Monoclinic Sc3InGa4O12 from first principles

Sc3InGa4O12 was modelled from InGaO3 (P63/mmc) by replacing 75% of the In by Sc in an ordered pattern.

How was it computed?
HSE06: hybrid DFT, gave the structure
r2SCAN: meta-GGA DFT, relaxed for itself

Computing times, on virtual CPUs of a shared AMD EPYC server
Method | k-points | One run
HSE06 | 6×6×6 | 5.5 min on 8 CPUs
r2SCAN | 6×6×6 | 4.4 min on 2 CPUs
r2SCAN+D3(BJ) | 6×6×6 | 1.8 min on 1 CPU
HISS+SOC | 3×3×3 | 12 min on 6 CPUs
One run is the wall time to compute the 20-atom cell from scratch, at fixed geometry with those k-points, plus any analysis of its bands, orbitals and charges, which differs between methods.

What does the calculation predict?
Property | HSE06 | r2SCAN
Band gap (eV) | 4.38 | 3.27
Formation energy (eV/atom) | −2.577 | −2.711
Volume per atom (Å³) | 11.11 | 11.12
Harmonic-mean electron mass (m_e) | n/a | 0.352

In HSE06 the gap is indirect.

What is known of its stability?
At 0 K, PBEsol in a DFT program finds no imaginary vibration at the zone centre, though the machine-learned potential MACE-MPA-0 finds it unstable, with imaginary vibration in a supercell of 40 atoms (down to 54i cm⁻¹). Its HSE06 energy of mixing from InGaO3 and ScGaO3 in the P63/mmc structure is +7 meV/atom.

Where are the atoms?
The crystal is monoclinic (C2/m). Its primitive cell in extended XYZ format, in Å:
20
Lattice="-3.2906 0 0 0 5.7082 -0.0055 1.6453 -2.8426 -11.831" pbc="T T T"
O -1.645 2.871 -8.941
O 0 0.016 -8.886
O -1.645 2.848 -2.899
O 0 -0.005 -2.948
O -1.645 -0.925 -10.857
O 0 1.9 -10.852
O 0 3.82 -0.988
O -1.645 0.936 -0.977
O 0 3.762 -4.894
O -1.645 0.988 -4.891
O -1.645 -0.977 -6.943
O 0 1.957 -6.946
Ga -1.645 -0.934 -8.909
Ga 0 1.917 -8.901
Ga 0 3.803 -2.939
Ga -1.645 0.946 -2.925
Sc -1.645 2.863 -11.805
Sc -1.645 2.857 -0.034
Sc -1.645 2.86 -5.92
In 0 0.006 -5.917